Crystal record: Ba2CaNbS6 (C2/m)

This crystal was built from Ba2CaNbO6 (C2/m) by replacing O by S.

We optimised the atoms and lattice with plane-wave r2SCAN in our DFT code, keeping the symmetry. We then ran the hybrid HSE06 (our DFT code) and r2SCAN-L (VASP) on the result. For comparison we relaxed it with PBEsol (our DFT code).

Computing times, on virtual CPUs of a shared AMD EPYC server
Method | k-points | One run
r2SCAN (our DFT code) | 7×7×6 | 2.7 min on 1 CPU
r2SCAN (GPAW) | 7×7×6 | not given
PBEsol (our DFT code) | 7×7×6 | 89 s on 1 CPU
r2SCAN-L (VASP) | 7×7×6 | not given
r2SCAN (our DFT code, second run) | 7×7×6 | 1.8 min on 1 CPU
HSE06 (our DFT code) | 7×7×6 | 2.2 min on 8 CPUs
HSE12s (our DFT code) | 7×7×6 | 1.8 min on 8 CPUs
One run is the wall time to compute the 10-atom cell from scratch, at fixed geometry with those k-points, plus any analysis of its bands, orbitals and charges, which differs between methods.

A machine-learned potential finds that this structure, once disturbed, distorts and gains at least 57 meV per atom. The formation energy's elemental references include the S8 molecule. HSE06 tends to make a metal's bands too wide and its moments too large, so a GGA is often nearer to measurement. r2SCAN-L is an orbital-free form of r2SCAN, which takes the density's Laplacian in place of the kinetic energy density. The density of states is a broadened average over interpolated bands, and can be 20% or more from the value at the Fermi level itself.

The crystal is monoclinic (C2/m). Its primitive cell in fractional coordinates:
a, b, c = 7.071, 7.071, 7.445 Å; α, β, γ = 120.13°, 120.13°, 58.16°
S 0.2663 0.2663 0.189
S 0.7337 0.7337 0.811
S 0.7877 0.2997 0.3123
S 0.2123 0.7003 0.6877
S 0.7003 0.2123 0.6877
S 0.2997 0.7877 0.3123
Ca 0 0 0
Nb 0.5 0.5 0.5
Ba 0.2437 0.2437 0.7439
Ba 0.7563 0.7563 0.2561

At 0 K, PBEsol finds it unstable, with imaginary vibration at the zone centre (down to 82i cm⁻¹).

Property | Method and value
Formation energy (eV/atom) | r2SCAN gives −1.773, PBEsol gives −1.557
Volume per atom (Å³) | r2SCAN gives 25.89, PBEsol gives 24.68
Bulk modulus (GPa) | PBEsol gives 54
Density of states at E_F (states/eV per atom) | r2SCAN gives 0.80, HSE06 gives 0.66, PBEsol gives 0.56, r2SCAN-L gives 0.87
Shear modulus (GPa) | PBEsol gives 16
Debye temperature from elasticity (K) | PBEsol gives 229

It has no band gap in r2SCAN, and the states at the Fermi level are mainly S p. It has none in HSE06 or HSE12s either.